Relaxed structures: Si3N4

Shear strain was applied to Si3N4 between [0001] and [11-20]. The strain is the decrease of the right angle between them, in hundredths of a radian. Only the atoms relaxed in the strained cells.

Si3N4 (P31c), +2.25% shear strain between [0001] and [11-20], relaxed in r2SCAN (our DFT code):
{"group": "Cc", "cell": {"a": 7.753, "b": 13.427, "c": 5.619, "beta": 91.29}, "sites": [["N", "4a", 0.0004, 0, 0.7928], ["N", "4a", 0.1552, 0.1591, 0.0389], ["N", "4a", 0.161, 0.1578, 0.5389], ["N", "4a", 0.1836, 0.4985, 0.0379], ["N", "4a", 0.2829, 0.3279, 0.2733], ["N", "4a", 0.3499, 0.3048, 0.7735], ["N", "4a", 0.3675, 0.0232, 0.771], ["N", "4a", 0.4992, 0.1667, 0.4444], ["Si", "4a", 0.0403, 0.1267, 0.2906], ["Si", "4a", 0.1701, 0.0838, 0.7919], ["Si", "4a", 0.2031, 0.2848, 0.999], ["Si", "4a", 0.29, 0.457, 0.2937], ["Si", "4a", 0.3257, 0.2436, 0.5007], ["Si", "4a", 0.4712, 0.0412, 0.5]]}

Si3N4 (P31c), +2.25% shear strain between [0001] and [11-20], relaxed in PBEsol (our DFT code):
{"group": "Cc", "cell": {"a": 7.772, "b": 13.46, "c": 5.634, "beta": 91.29}, "sites": [["N", "4a", 0.0004, 0, 0.7932], ["N", "4a", 0.1551, 0.1595, 0.039], ["N", "4a", 0.1617, 0.1579, 0.539], ["N", "4a", 0.1831, 0.4983, 0.0382], ["N", "4a", 0.2834, 0.3281, 0.2732], ["N", "4a", 0.35, 0.3051, 0.7734], ["N", "4a", 0.367, 0.023, 0.7709], ["N", "4a", 0.4992, 0.1667, 0.4433], ["Si", "4a", 0.0406, 0.1267, 0.2908], ["Si", "4a", 0.1699, 0.0839, 0.7922], ["Si", "4a", 0.2033, 0.2854, 0.9988], ["Si", "4a", 0.2898, 0.4572, 0.2942], ["Si", "4a", 0.3265, 0.2439, 0.5006], ["Si", "4a", 0.4703, 0.0414, 0.5]]}

Si3N4 (P31c), +4.5% shear strain between [0001] and [11-20], relaxed in r2SCAN (our DFT code):
{"group": "Cc", "cell": {"a": 7.754, "b": 13.427, "c": 5.621, "beta": 92.58}, "sites": [["N", "4a", 0.0008, 0, 0.7927], ["N", "4a", 0.1549, 0.159, 0.0393], ["N", "4a", 0.161, 0.1583, 0.5394], ["N", "4a", 0.1838, 0.4987, 0.0372], ["N", "4a", 0.2836, 0.3282, 0.2742], ["N", "4a", 0.3494, 0.3048, 0.7744], ["N", "4a", 0.3676, 0.0235, 0.7691], ["N", "4a", 0.4982, 0.1668, 0.4444], ["Si", "4a", 0.0401, 0.1266, 0.2892], ["Si", "4a", 0.1704, 0.084, 0.7918], ["Si", "4a", 0.2034, 0.2848, 0.9981], ["Si", "4a", 0.2904, 0.4571, 0.2953], ["Si", "4a", 0.3255, 0.2434, 0.5016], ["Si", "4a", 0.471, 0.0413, 0.4999]]}

Si3N4 (P31c), +4.5% shear strain between [0001] and [11-20], relaxed in PBEsol (our DFT code):
{"group": "Cc", "cell": {"a": 7.773, "b": 13.46, "c": 5.635, "beta": 92.58}, "sites": [["N", "4a", 0.0008, 0, 0.2932], ["N", "4a", 0.1547, 0.1594, 0.0395], ["N", "4a", 0.1615, 0.1584, 0.5396], ["N", "4a", 0.1834, 0.4985, 0.0375], ["N", "4a", 0.2838, 0.3283, 0.2741], ["N", "4a", 0.3495, 0.3049, 0.7743], ["N", "4a", 0.3672, 0.0235, 0.7693], ["N", "4a", 0.4983, 0.1667, 0.4427], ["Si", "4a", 0.0403, 0.1267, 0.2893], ["Si", "4a", 0.1702, 0.084, 0.7921], ["Si", "4a", 0.2036, 0.2853, 0.9978], ["Si", "4a", 0.2902, 0.4573, 0.2959], ["Si", "4a", 0.3262, 0.2436, 0.5013], ["Si", "4a", 0.4703, 0.0416, 0.5001]]}

Si3N4 (P31c), +6.75% shear strain between [0001] and [11-20], relaxed in r2SCAN (our DFT code):
{"group": "Cc", "cell": {"a": 7.756, "b": 13.427, "c": 5.622, "beta": 93.87}, "sites": [["N", "4a", 0.0013, 0, 0.7927], ["N", "4a", 0.1547, 0.1591, 0.0397], ["N", "4a", 0.1612, 0.1587, 0.5398], ["N", "4a", 0.1839, 0.4988, 0.0364], ["N", "4a", 0.2845, 0.3285, 0.275], ["N", "4a", 0.3487, 0.305, 0.7751], ["N", "4a", 0.3673, 0.0237, 0.7672], ["N", "4a", 0.4972, 0.1668, 0.4447], ["Si", "4a", 0.04, 0.1266, 0.2878], ["Si", "4a", 0.1707, 0.0842, 0.7918], ["Si", "4a", 0.2036, 0.2849, 0.9973], ["Si", "4a", 0.2908, 0.4574, 0.2969], ["Si", "4a", 0.3253, 0.2433, 0.5026], ["Si", "4a", 0.4707, 0.0415, 0.4998]]}

Si3N4 (P31c), +6.75% shear strain between [0001] and [11-20], relaxed in PBEsol (our DFT code):
{"group": "Cc", "cell": {"a": 7.776, "b": 13.46, "c": 5.637, "beta": 93.87}, "sites": [["N", "4a", 0.0013, 0, 0.793], ["N", "4a", 0.1546, 0.1595, 0.0398], ["N", "4a", 0.1618, 0.1589, 0.5399], ["N", "4a", 0.1834, 0.4986, 0.0368], ["N", "4a", 0.285, 0.3287, 0.2748], ["N", "4a", 0.3487, 0.3054, 0.7749], ["N", "4a", 0.3668, 0.0236, 0.7671], ["N", "4a", 0.4972, 0.1668, 0.4437], ["Si", "4a", 0.0404, 0.1266, 0.2876], ["Si", "4a", 0.1705, 0.0844, 0.792], ["Si", "4a", 0.2039, 0.2855, 0.9969], ["Si", "4a", 0.2906, 0.4575, 0.2977], ["Si", "4a", 0.3261, 0.2436, 0.5023], ["Si", "4a", 0.4697, 0.0417, 0.5]]}

Si3N4 (P31c), +6.75% shear strain between [0001] and [11-20], relaxed in LDA (SIESTA):
{"group": "Cc", "cell": {"a": 7.732, "b": 13.385, "c": 5.606, "beta": 93.87}, "sites": [["N", "4a", 0.0013, 0.0001, 0.7937], ["N", "4a", 0.1557, 0.1595, 0.0412], ["N", "4a", 0.1611, 0.1595, 0.5412], ["N", "4a", 0.1828, 0.4995, 0.0388], ["N", "4a", 0.2856, 0.3289, 0.2738], ["N", "4a", 0.3487, 0.3057, 0.7737], ["N", "4a", 0.3663, 0.0235, 0.766], ["N", "4a", 0.4971, 0.1667, 0.4411], ["Si", "4a", 0.0407, 0.1266, 0.2883], ["Si", "4a", 0.1705, 0.0845, 0.7927], ["Si", "4a", 0.2041, 0.2856, 0.9961], ["Si", "4a", 0.2904, 0.4576, 0.299], ["Si", "4a", 0.3261, 0.2437, 0.5015], ["Si", "4a", 0.4695, 0.0416, 0.4994]]}
